Relaxed structures: CoNiSi2

Shear strain was applied to CoNiSi2 between [010] and [001]. The strain is the decrease of the right angle between them, in hundredths of a radian. Indices refer to the conventional cell of the ordered crystal (Pmn21). Only the atoms relaxed in the strained cells.

CoNiSi2 (Pmn21), relaxed in r2SCAN (VASP):
{"group": "Pmn2_1", "cell": {"a": 3.075, "b": 10.46, "c": 5.799}, "sites": [["Co", "2a", 0, 0.3734, 0.8049], ["Co", "2a", 0, 0.6221, 0.6979], ["Ni", "2a", 0, 0.1243, 0.6895], ["Ni", "2a", 0, 0.8706, 0.8073], ["Si", "2a", 0, 0.0326, 0.0671], ["Si", "2a", 0, 0.2912, 0.4331], ["Si", "2a", 0, 0.5322, 0.0701], ["Si", "2a", 0, 0.7759, 0.4301]]}

CoNiSi2 (Pmn21), relaxed in PBEsol (VASP):
{"group": "Pmn2_1", "cell": {"a": 3.05, "b": 10.507, "c": 5.784}, "sites": [["Co", "2a", 0, 0.3732, 0.8055], ["Co", "2a", 0, 0.6217, 0.6967], ["Ni", "2a", 0, 0.1241, 0.6885], ["Ni", "2a", 0, 0.8701, 0.8088], ["Si", "2a", 0, 0.0325, 0.0671], ["Si", "2a", 0, 0.2903, 0.4333], ["Si", "2a", 0, 0.5313, 0.0701], ["Si", "2a", 0, 0.7757, 0.43]]}

CoNiSi2 (Pmn21), +1.8% shear strain between [010] and [001], relaxed in r2SCAN (VASP):
{"group": "Pm", "cell": {"a": 5.799, "b": 3.075, "c": 10.461, "beta": 91.03}, "sites": [["Co", "1a", 0.1975, 0, 0.4972], ["Co", "1a", 0.3041, 0, 0.2483], ["Co", "1b", 0.6982, 0.5, 0.2531], ["Co", "1b", 0.8056, 0.5, 0.5015], ["Ni", "1a", 0.1886, 0, 0.9999], ["Ni", "1a", 0.3071, 0, 0.745], ["Ni", "1b", 0.6904, 0.5, 0.7512], ["Ni", "1b", 0.8077, 0.5, 0.0038], ["Si", "1a", 0.5662, 0, 0.9079], ["Si", "1a", 0.5698, 0, 0.4074], ["Si", "1a", 0.9306, 0, 0.6508], ["Si", "1a", 0.9317, 0, 0.1659], ["Si", "1b", 0.0681, 0.5, 0.8426], ["Si", "1b", 0.0705, 0.5, 0.343], ["Si", "1b", 0.4294, 0.5, 0.099], ["Si", "1b", 0.4345, 0.5, 0.5835]]}

CoNiSi2 (Pmn21), +1.8% shear strain between [010] and [001], relaxed in PBEsol (VASP):
{"group": "Pm", "cell": {"a": 5.785, "b": 3.05, "c": 10.507, "beta": 91.03}, "sites": [["Co", "1a", 0.1964, 0, 0.4969], ["Co", "1a", 0.3048, 0, 0.2479], ["Co", "1b", 0.6971, 0.5, 0.2535], ["Co", "1b", 0.8063, 0.5, 0.5017], ["Ni", "1a", 0.1875, 0, 0.9997], ["Ni", "1a", 0.3085, 0, 0.7444], ["Ni", "1b", 0.6894, 0.5, 0.7516], ["Ni", "1b", 0.8092, 0.5, 0.0042], ["Si", "1a", 0.5659, 0, 0.9078], ["Si", "1a", 0.5697, 0, 0.4065], ["Si", "1a", 0.9304, 0, 0.6506], ["Si", "1a", 0.9317, 0, 0.1651], ["Si", "1b", 0.0683, 0.5, 0.8427], ["Si", "1b", 0.0705, 0.5, 0.3439], ["Si", "1b", 0.4295, 0.5, 0.0992], ["Si", "1b", 0.4348, 0.5, 0.5843]]}

CoNiSi2 (Pmn21), +3.6% shear strain between [010] and [001], relaxed in r2SCAN (VASP):
{"group": "Pm", "cell": {"a": 5.8, "b": 3.075, "c": 10.462, "beta": 92.06}, "sites": [["Co", "1a", 0.1971, 0, 0.4973], ["Co", "1a", 0.3033, 0, 0.2481], ["Co", "1b", 0.6985, 0.5, 0.2533], ["Co", "1b", 0.8062, 0.5, 0.5013], ["Ni", "1a", 0.1876, 0, 0.0004], ["Ni", "1a", 0.307, 0, 0.7444], ["Ni", "1b", 0.6913, 0.5, 0.7517], ["Ni", "1b", 0.8083, 0.5, 0.0032], ["Si", "1a", 0.5654, 0, 0.9083], ["Si", "1a", 0.5695, 0, 0.4077], ["Si", "1a", 0.9301, 0, 0.1657], ["Si", "1a", 0.9309, 0, 0.6507], ["Si", "1b", 0.0694, 0.5, 0.8427], ["Si", "1b", 0.0709, 0.5, 0.3432], ["Si", "1b", 0.4286, 0.5, 0.0989], ["Si", "1b", 0.4358, 0.5, 0.5831]]}

CoNiSi2 (Pmn21), +3.6% shear strain between [010] and [001], relaxed in PBEsol (VASP):
{"group": "Pm", "cell": {"a": 5.785, "b": 3.05, "c": 10.508, "beta": 92.06}, "sites": [["Co", "1a", 0.1959, 0, 0.4971], ["Co", "1a", 0.3039, 0, 0.2478], ["Co", "1b", 0.6974, 0.5, 0.2537], ["Co", "1b", 0.8071, 0.5, 0.5015], ["Ni", "1a", 0.1864, 0, 0.0002], ["Ni", "1a", 0.3083, 0, 0.7437], ["Ni", "1b", 0.6903, 0.5, 0.7522], ["Ni", "1b", 0.8098, 0.5, 0.0036], ["Si", "1a", 0.565, 0, 0.9081], ["Si", "1a", 0.5694, 0, 0.4068], ["Si", "1a", 0.93, 0, 0.1648], ["Si", "1a", 0.9306, 0, 0.6505], ["Si", "1b", 0.0697, 0.5, 0.8428], ["Si", "1b", 0.071, 0.5, 0.3441], ["Si", "1b", 0.4289, 0.5, 0.0991], ["Si", "1b", 0.4362, 0.5, 0.584]]}

CoNiSi2 (Pmn21), +5.4% shear strain between [010] and [001], relaxed in r2SCAN (VASP):
{"group": "Pm", "cell": {"a": 5.801, "b": 3.075, "c": 10.464, "beta": 93.09}, "sites": [["Co", "1a", 0.1967, 0, 0.4974], ["Co", "1a", 0.3024, 0, 0.248], ["Co", "1b", 0.6988, 0.5, 0.2534], ["Co", "1b", 0.8069, 0.5, 0.5012], ["Ni", "1a", 0.1865, 0, 0.0008], ["Ni", "1a", 0.3071, 0, 0.7437], ["Ni", "1b", 0.6922, 0.5, 0.7523], ["Ni", "1b", 0.809, 0.5, 0.0028], ["Si", "1a", 0.5647, 0, 0.9087], ["Si", "1a", 0.5692, 0, 0.408], ["Si", "1a", 0.9284, 0, 0.1655], ["Si", "1a", 0.9312, 0, 0.6506], ["Si", "1b", 0.0708, 0.5, 0.8428], ["Si", "1b", 0.0715, 0.5, 0.3434], ["Si", "1b", 0.4276, 0.5, 0.0988], ["Si", "1b", 0.4372, 0.5, 0.5827]]}

CoNiSi2 (Pmn21), +5.4% shear strain between [010] and [001], relaxed in PBEsol (VASP):
{"group": "Pm", "cell": {"a": 5.786, "b": 3.05, "c": 10.511, "beta": 93.09}, "sites": [["Co", "1a", 0.1955, 0, 0.4972], ["Co", "1a", 0.303, 0, 0.2476], ["Co", "1b", 0.6976, 0.5, 0.254], ["Co", "1b", 0.8078, 0.5, 0.5013], ["Ni", "1a", 0.1852, 0, 0.0008], ["Ni", "1a", 0.3084, 0, 0.7429], ["Ni", "1b", 0.6912, 0.5, 0.7529], ["Ni", "1b", 0.8104, 0.5, 0.003], ["Si", "1a", 0.5641, 0, 0.9085], ["Si", "1a", 0.5691, 0, 0.407], ["Si", "1a", 0.9282, 0, 0.1646], ["Si", "1a", 0.9307, 0, 0.6505], ["Si", "1b", 0.0713, 0.5, 0.8429], ["Si", "1b", 0.0716, 0.5, 0.3443], ["Si", "1b", 0.428, 0.5, 0.099], ["Si", "1b", 0.4377, 0.5, 0.5836]]}
